Relaxed structures: Mg8TiSi3O16

In Mg8TiSi3O16, every O atom was replaced by S or Se. Each began in the structure of Mg8TiSi3O16, and the atoms and the lattice relaxed within its symmetry.

Mg8TiSi3S16 (Pm), relaxed in PBEsol (VASP):
{"group": "Pm", "cell": {"a": 5.929, "b": 7.415, "c": 12.679, "beta": 90.12}, "sites": [["Mg", "1a", 0.0047, 0, 0.2698], ["Mg", "1a", 0.4914, 0, 0.7665], ["Mg", "1b", 0.5061, 0.5, 0.2345], ["Mg", "1b", 0.9925, 0.5, 0.7307], ["Mg", "2c", 0.4987, 0.2502, 0.5005], ["Mg", "2c", 0.9992, 0.252, 0.9989], ["S", "1a", 0.2231, 0, 0.0933], ["S", "1a", 0.2611, 0, 0.5918], ["S", "1a", 0.7493, 0, 0.9263], ["S", "1a", 0.758, 0, 0.4338], ["S", "1b", 0.2394, 0.5, 0.5665], ["S", "1b", 0.2625, 0.5, 0.0652], ["S", "1b", 0.7362, 0.5, 0.4106], ["S", "1b", 0.7629, 0.5, 0.9065], ["S", "2c", 0.2465, 0.2734, 0.3343], ["S", "2c", 0.2526, 0.2736, 0.8326], ["S", "2c", 0.7515, 0.2268, 0.666], ["S", "2c", 0.7562, 0.2408, 0.1698], ["Si", "1a", 0.9046, 0, 0.5892], ["Si", "1b", 0.0924, 0.5, 0.4114], ["Si", "1b", 0.4059, 0.5, 0.9099], ["Ti", "1a", 0.6003, 0, 0.0901]]}

Mg8TiSi3Se16 (Pm), relaxed in PBEsol (VASP):
{"group": "Pm", "cell": {"a": 6.245, "b": 7.807, "c": 13.348, "beta": 90.07}, "sites": [["Mg", "1a", 0.0033, 0, 0.2675], ["Mg", "1a", 0.4922, 0, 0.7661], ["Mg", "1b", 0.5051, 0.5, 0.2353], ["Mg", "1b", 0.9928, 0.5, 0.7315], ["Mg", "2c", 0.498, 0.2498, 0.5002], ["Mg", "2c", 0.9992, 0.2508, 0.9996], ["Se", "1a", 0.23, 0, 0.0931], ["Se", "1a", 0.2645, 0, 0.5921], ["Se", "1a", 0.7524, 0, 0.9243], ["Se", "1a", 0.7533, 0, 0.4303], ["Se", "1b", 0.2433, 0.5, 0.5692], ["Se", "1b", 0.2564, 0.5, 0.0688], ["Se", "1b", 0.7315, 0.5, 0.4104], ["Se", "1b", 0.7667, 0.5, 0.907], ["Se", "2c", 0.2473, 0.2702, 0.8316], ["Se", "2c", 0.2509, 0.2699, 0.3327], ["Se", "2c", 0.7458, 0.23, 0.6672], ["Se", "2c", 0.7594, 0.2434, 0.1706], ["Si", "1a", 0.9021, 0, 0.5882], ["Si", "1b", 0.0938, 0.5, 0.4118], ["Si", "1b", 0.4035, 0.5, 0.911], ["Ti", "1a", 0.6081, 0, 0.0897]]}
